Orthorhombic CoAsTe from first principles

The starting structure is a calculated one from the Alexandria database (agm003609735).

How was it computed?
The geometry is from r2SCAN (our DFT code, 500 eV cutoff) under symmetry constraints. Values from PBEsol (our DFT code) follow a separate relaxation.

Computing times, on virtual CPUs of a shared AMD EPYC server
Method | k-points | One run
r2SCAN (our DFT code) | 10×8×6 | 1.7 min on 1 CPU
PBEsol (our DFT code) | 10×8×6 | 45 s on 1 CPU
r2SCAN+rVV10 (VASP) | 10×8×6 | not given
HSE06 (our DFT code) | 8×7×5 | 79 s on 4 CPUs
HISS (our DFT code) | 8×7×5 | 83 s on 4 CPUs
PBEsol+DMFT (w2dynamics) | 10×8×6 | not given
One run is the wall time to compute the 6-atom cell from scratch, at fixed geometry with those k-points, plus any analysis of its bands, orbitals and charges, which differs between methods. DMFT's k-points and times are for primitive cells, which can have fewer atoms, and one run covers its bands and all the iterations of its loop.

The properties listed below are for a state with no moment on Co. The plasma energy is the unscreened one, from the bands' slopes on the Fermi surface, which was sampled on a fine grid of its own, and not on the k-mesh. It is not the plasmon's energy, which is shifted by transitions between bands. Among metals that have been measured, Drude fits to optical data mostly come within 10% of such values for simple and noble metals. They are up to about 40% lower for transition metals and their compounds, and lower still for strongly correlated ones. The mean over directions is a root mean square. The resistivity is only the part that phonons cause in a perfect, ordered crystal, by the Boltzmann equation with harmonic phonons and no thermal expansion. In tests, half of 74 compounds measured 1.1 to 2 times r2SCAN's value, or 1.2 to 2.1 times PBEsol's, in part from their defects. A quarter measured more, carbides often several times as much, and a few about a third less than was computed. The mean over directions is the inverse of the mean conductivity, and is near a polycrystal's value.

What does the calculation predict?
Method | Formation energy (eV/atom) | Volume per atom (Å³) | Resistivity from phonons at 300 K (mean over directions), in μΩ cm | Drude plasma energy (mean over directions), in eV
r2SCAN | −0.222 | 18.43 | n/a | 1.67
PBEsol | −0.306 | 17.89 | 21.6 | 2.25

It has no band gap in r2SCAN. It has none in HSE06 either. In VASP, PBEsol gives a Drude plasma energy (mean over directions) of 2.32 eV (while in our DFT code it gives 2.25 eV). Dynamical mean-field theory (PBEsol+DMFT in w2dynamics; U = 7.3 eV and J = 0.88 eV on Co d; a static U of 2 eV on As p and 2 eV on Te p) describes the paramagnet at 600 K. Such results depend on U and J, and some true Mott insulators stay metals. The paramagnet is a Fermi liquid. It has a mass enhancement of 1.2 and no large unscreened d moment.

What is known of its stability?
At 0 K, r2SCAN finds no imaginary vibration in a supercell of 96 atoms.

Where are the atoms?
The crystal is orthorhombic (Pmn21). Its primitive cell in extended XYZ format, in Å:
6
Lattice="3.7257 0 0 0 4.9589 0 0 0 5.9838" pbc="T T T"
Co 0 1.15 5.981
Co 1.863 3.809 2.989
As 0 0.137 2.151
As 1.863 4.822 5.143
Te 0 2.281 3.745
Te 1.863 2.678 0.753